Relaxed structures: Ta2NbSi

In Ta2NbSi, every Ta atom was replaced by V or Cr. Each began in the structure of Ta2NbSi, and the atoms and the lattice relaxed within its symmetry.

Ta2NbSi (Ama2), relaxed in PBEsol:
{"group": "Ama2", "cell": {"a": 5.1, "b": 7.146, "c": 7.146}, "sites": [["Nb", "4b", 0.25, 0.3738, 0.3744], ["Si", "4b", 0.25, 0.2495, 0.7499], ["Ta", "4a", 0, 0, 0.4993], ["Ta", "4b", 0.25, 0.1258, 0.1264]]}

NbV2Si (Ama2), relaxed in PBEsol:
{"group": "Ama2", "cell": {"a": 4.836, "b": 6.776, "c": 6.76}, "sites": [["Nb", "4b", 0.25, 0.371, 0.3712], ["Si", "4b", 0.25, 0.2557, 0.7511], ["V", "4a", 0, 0, 0.4996], ["V", "4b", 0.25, 0.1268, 0.1281]]}

NbCr2Si (Ama2), held on the lattice of Ta2NbSi, spin-polarized, relaxed in PBEsol (doubtful):
{"group": "Ama2", "cell": {"a": 5.1, "b": 7.146, "c": 7.146}, "sites": [["Cr", "4a", 0, 0, 0.5045], ["Cr", "4b", 0.25, 0.1253, 0.1213], ["Nb", "4b", 0.25, 0.3736, 0.3719], ["Si", "4b", 0.25, 0.2591, 0.7523]]}
